Relaxed structures: RuMn3O8

A uniaxial stress strained RuMn3O8 along [100]. Positive strain is tensile. Indices refer to the conventional cell of the ordered crystal (Pm). The atoms and the rest of the lattice relaxed, so that the only stress is the imposed one.

RuMn3O8 (Pm), -0.8% uniaxial strain along [100], spin-polarized, not the ground state, relaxed in PBE (VASP) (doubtful):
{"group": "Pm", "cell": {"a": 4.697, "b": 2.904, "c": 9.392, "beta": 90.15}, "sites": [["Mn", "1a", 0.9622, 0, 0.6356], ["Mn", "1b", 0.0401, 0.5, 0.3702], ["Mn", "1b", 0.4634, 0.5, 0.8587], ["O", "1a", 0.2112, 0, 0.4733], ["O", "1a", 0.2961, 0, 0.9633], ["O", "1a", 0.652, 0, 0.7676], ["O", "1a", 0.8445, 0, 0.2809], ["O", "1b", 0.1516, 0.5, 0.7271], ["O", "1b", 0.3271, 0.5, 0.2321], ["O", "1b", 0.7165, 0.5, 0.0198], ["O", "1b", 0.7914, 0.5, 0.5325], ["Ru", "1a", 0.5438, 0, 0.1388]]}

RuMn3O8 (Pm), +0.8% uniaxial strain along [100], spin-polarized, not the ground state, relaxed in PBE (VASP) (doubtful):
{"group": "Pm", "cell": {"a": 4.773, "b": 2.9, "c": 9.298, "beta": 90.1}, "sites": [["Mn", "1a", 0.955, 0, 0.6364], ["Mn", "1b", 0.0489, 0.5, 0.3698], ["Mn", "1b", 0.4558, 0.5, 0.8578], ["O", "1a", 0.2106, 0, 0.4768], ["O", "1a", 0.2976, 0, 0.9665], ["O", "1a", 0.6353, 0, 0.7621], ["O", "1a", 0.8592, 0, 0.2773], ["O", "1b", 0.1351, 0.5, 0.7326], ["O", "1b", 0.3417, 0.5, 0.2357], ["O", "1b", 0.7148, 0.5, 0.0163], ["O", "1b", 0.7934, 0.5, 0.5294], ["Ru", "1a", 0.5527, 0, 0.1394]]}

RuMn3O8 (Pm), +1.6% uniaxial strain along [100], spin-polarized, not the ground state, relaxed in PBE (VASP) (doubtful):
{"group": "Pm", "cell": {"a": 4.811, "b": 2.898, "c": 9.256, "beta": 90.09}, "sites": [["Mn", "1a", 0.9529, 0, 0.6368], ["Mn", "1b", 0.0513, 0.5, 0.3695], ["Mn", "1b", 0.4535, 0.5, 0.8573], ["O", "1a", 0.2098, 0, 0.4779], ["O", "1a", 0.2987, 0, 0.9675], ["O", "1a", 0.6305, 0, 0.7603], ["O", "1a", 0.8635, 0, 0.276], ["O", "1b", 0.1303, 0.5, 0.7344], ["O", "1b", 0.346, 0.5, 0.237], ["O", "1b", 0.7135, 0.5, 0.0151], ["O", "1b", 0.7946, 0.5, 0.5285], ["Ru", "1a", 0.5553, 0, 0.1398]]}

RuMn3O8 (Pm), +1.6% uniaxial strain along [100], other dimensions held, spin-polarized, not the ground state, relaxed in PBE (VASP) (doubtful):
{"group": "Pm", "cell": {"a": 4.811, "b": 2.902, "c": 9.354, "beta": 90.12}, "sites": [["Mn", "1a", 0.9611, 0, 0.6366], ["Mn", "1b", 0.0422, 0.5, 0.3691], ["Mn", "1b", 0.462, 0.5, 0.8577], ["O", "1a", 0.2067, 0, 0.4742], ["O", "1a", 0.3013, 0, 0.9644], ["O", "1a", 0.6457, 0, 0.7647], ["O", "1a", 0.8493, 0, 0.2788], ["O", "1b", 0.1455, 0.5, 0.73], ["O", "1b", 0.332, 0.5, 0.2339], ["O", "1b", 0.7111, 0.5, 0.019], ["O", "1b", 0.7967, 0.5, 0.5316], ["Ru", "1a", 0.5462, 0, 0.14]]}
